Relaxed structures: SnSe2

In SnSe2, one Se atom in 20 was replaced by P, Cl or As. All runs used one cell of 30 atoms, in which the atoms and the lattice relaxed.

P substituting for Se in SnSe2 (I-42d), 1 in 20, spin-polarized, relaxed in PBE:
30
Lattice="-0.023 -0.0005 -10.5584 3.0967 9.3218 -5.2719 9.312 -3.1073 -5.2584" pbc="T T T"
Se 10.835 4.639 -17.125
Se 7.709 7.744 -17.119
Sn 9.286 3.058 -15.804
Se 7.706 -1.494 -14.54
Se 7.731 4.663 -14.516
Se 4.637 7.834 -14.465
Sn 3.089 6.197 -13.204
Sn 9.326 6.187 -13.194
Sn 9.342 -0.078 -13.12
Se 7.759 1.537 -11.857
Se 1.519 1.575 -11.876
Se 4.668 4.643 -11.89
Se 10.879 4.622 -11.869
Sn 6.196 6.233 -10.562
Sn 6.172 0.001 -10.543
Se 10.836 1.579 -9.25
Se 4.64 7.847 -9.285
Se 7.779 -1.521 -9.222
Se 4.614 1.595 -9.233
Se 1.551 4.655 -9.187
Se 7.762 4.7 -9.205
Sn 6.201 3.127 -7.892
Se 4.69 -1.543 -6.604
P 1.535 1.416 -6.585
Se 7.727 1.521 -6.578
Se 4.602 4.656 -6.584
Sn 9.284 -3.091 -5.257
Sn 3.03 3.042 -5.311
Se 4.677 1.627 -3.902
Sn 3.126 0.024 -2.629

Cl substituting for Se in SnSe2 (I-42d), 1 in 20, relaxed in PBE:
30
Lattice="-0.1216 -0.0361 -10.5521 3.1268 9.3715 -5.2109 9.5751 -3.1718 -5.183" pbc="T T T"
Se 10.953 4.626 -17.034
Se 7.639 7.737 -16.861
Sn 9.406 3.011 -15.732
Se 7.665 -1.71 -14.655
Se 4.503 7.85 -14.498
Se 10.875 1.405 -14.405
Se 7.864 4.638 -14.442
Se 4.8 1.449 -14.232
Sn 9.263 -0.254 -13.114
Sn 9.486 6.154 -13.138
Sn 3.053 6.285 -13.065
Se 7.623 1.461 -11.981
Se 1.39 1.508 -11.895
Se 11.133 4.568 -11.948
Se 4.669 4.741 -11.774
Sn 6.166 -0.031 -10.492
Sn 6.33 6.24 -10.487
Sn 12.568 6.165 -10.513
Se 7.834 -1.563 -9.257
Se 7.905 4.659 -9.205
Se 4.709 1.57 -9.089
Se 4.784 7.794 -9.139
Sn 6.38 3.091 -7.853
Se 4.824 -1.622 -6.595
Se 7.949 1.526 -6.551
Se 4.886 4.698 -6.473
Cl 1.981 1.812 -6.314
Sn 3.494 3.172 -4.97
Se 1.726 4.599 -3.79
Sn 3.167 -0.035 -2.522

As substituting for Se in SnSe2 (I-42d), 1 in 20, spin-polarized, relaxed in PBE:
30
Lattice="-0.0257 0.003 -10.6078 3.0972 9.2775 -5.2988 9.3177 -3.0907 -5.2793" pbc="T T T"
Se 10.836 4.622 -17.195
Se 7.689 7.698 -17.167
Sn 9.286 3.037 -15.874
Se 7.66 -1.446 -14.68
Se 7.728 4.649 -14.597
Se 4.61 7.877 -14.484
Sn 3.085 6.175 -13.264
Sn 9.332 6.151 -13.264
Sn 9.314 -0.113 -13.195
Se 4.675 4.628 -11.95
Se 7.749 1.521 -11.926
Se 1.51 1.582 -11.933
Se 10.889 4.581 -11.945
Sn 6.171 0.003 -10.587
Sn 6.202 6.215 -10.618
Se 4.665 7.874 -9.364
Se 7.783 -1.512 -9.263
Se 4.622 1.602 -9.27
Se 10.869 1.583 -9.32
Se 1.529 4.624 -9.215
Se 7.767 4.704 -9.241
Sn 6.216 3.123 -7.924
Se 4.699 -1.529 -6.644
As 1.522 1.234 -6.607
Se 7.743 1.507 -6.624
Se 4.63 4.634 -6.585
Sn 9.258 -3.061 -5.3
Sn 3.061 2.995 -5.328
Se 4.718 1.658 -3.845
Sn 3.151 0.042 -2.615
